Crystal record: Ca3CrMnO6 (R-3c)

The starting structure is that of Ca3CoRhO6 (R-3c), with Rh replaced by Cr, and Co replaced by Mn.

Method
VASP relaxed the atoms and the lattice in PBE+U, with PBE PAW potentials (O, Ca_pv, Cr_pv, Mn_pv), a 520 eV cutoff, Gaussian smearing of 0.05 eV, U = 3.7 eV on Cr d, U = 3.9 eV on Mn d and 4×4×4 k-points along the computed cell's own vectors. r2SCAN was run once at that geometry, with no U, from the same starting spins. Its potential for Cr has the 3p shell in the core. The spins are collinear and spin–orbit coupling is left out, so no moment has an orbital part. An atom's moment is the part within a sphere round it, so the atoms' moments needn't add up to the cell's. In a test, such moments on V to Ni lay typically 0.2 to 0.4 μB from measured ordered moments. In a test, a search of spin orders like the one below ended with antiparallel spins for three in four known antiferromagnets, and with parallel ones for seven in eight ferromagnets.

Computing times, on virtual CPUs of a shared server
Method | k-points | Work | Runs | Total CPU time
PBE+U (VASP) | 4×4×4 | 1 cell of 22 atoms, relaxed | 6 | 2.2 h
r2SCAN (VASP) | 4×4×4 | 1 cell of 22 atoms, fixed geometry | 1 | 33 min
A total includes any relaxation, mostly from another method's geometry, and further runs for band edges, spin states, other properties or references, whose cells and meshes can differ.

A machine-learned potential finds that the relaxed structure, once disturbed, distorts and gains about 28 meV per atom or more. In a metal, r2SCAN tends to overstate moments. The PBE+U formation energy is against the pure elements, each relaxed by the same method but with no U on Cr or Mn. It includes the fitted corrections of Wang et al. (2021) that the Materials Project uses: −0.687 eV for each O, −1.999 eV for each Cr and −1.668 eV for each Mn. In a test on known compounds, such values lay typically 0.05 eV per atom from measured enthalpies, and over 0.18 in one case of ten. It doesn't show whether the crystal is stable against other compounds.

Structure
The crystal is trigonal (R-3c). Its 22-atom cell in JSON:
{"lattice_angstrom": [[4.6235, 2.6694, 3.6102], [-4.6235, 2.6694, 3.6102], [0.0, -5.3388, 3.6102]], "species": ["O", "O", "O", "O", "O", "O", "O", "O", "O", "O", "O", "O", "Ca", "Ca", "Ca", "Ca", "Ca", "Ca", "Cr", "Cr", "Mn", "Mn"], "fractional": [[0.5436, 0.4069, 0.208], [0.208, 0.5436, 0.4069], [0.4069, 0.208, 0.5436], [0.0436, 0.708, 0.9069], [0.9069, 0.0436, 0.708], [0.708, 0.9069, 0.0436], [0.4564, 0.5931, 0.792], [0.792, 0.4564, 0.5931], [0.5931, 0.792, 0.4564], [0.9564, 0.292, 0.0931], [0.0931, 0.9564, 0.292], [0.292, 0.0931, 0.9564], [0.6121, 0.25, 0.8879], [0.8879, 0.6121, 0.25], [0.25, 0.8879, 0.6121], [0.1121, 0.3879, 0.75], [0.75, 0.1121, 0.3879], [0.3879, 0.75, 0.1121], [0.5, 0.5, 0.5], [0.0, 0.0, 0.0], [0.25, 0.25, 0.25], [0.75, 0.75, 0.75]]}

Spin moments in μB, in the same order of atoms:
PBE+U: −0.04 −0.04 −0.04 −0.04 −0.04 −0.04 −0.04 −0.04 −0.04 −0.04 −0.04 −0.04 0.01 0.01 0.01 0.01 0.01 0.01 2.76 2.76 4.24 4.24
r2SCAN: 0.01 0.01 0.01 0.01 0.01 0.01 0.01 0.01 0.01 0.01 0.01 0.01 0.01 0.01 0.01 0.01 0.01 0.01 2.59 2.59 4.05 4.05

Results
Property | Method and value
Net spin moment of the 22-atom cell | PBE+U gives 14.00 μB, r2SCAN gives 14.00 μB
Formation energy | PBE+U gives −2.777 eV/atom
Volume | PBE+U gives 12.15 Å³ per atom

In PBE+U the state given has parallel spins, and no gap or one of under 0.1 eV. Its spins started with sizes of 4 μB on Cr and 5 μB on Mn. The crystal was first relaxed from a start with parallel spins, and two other patterns of signs were then tried at that geometry. The first state is the one given. The nearest other had antiparallel spins that don't cancel, with a net moment of 5.63 μB for this cell, and lay 14 meV per atom of Cr or Mn above it. An order that wasn't tried may lie lower. The relaxation kept the symmetry of the atoms and their starting spins. Any distortions of under 0.02 Å were then averaged out.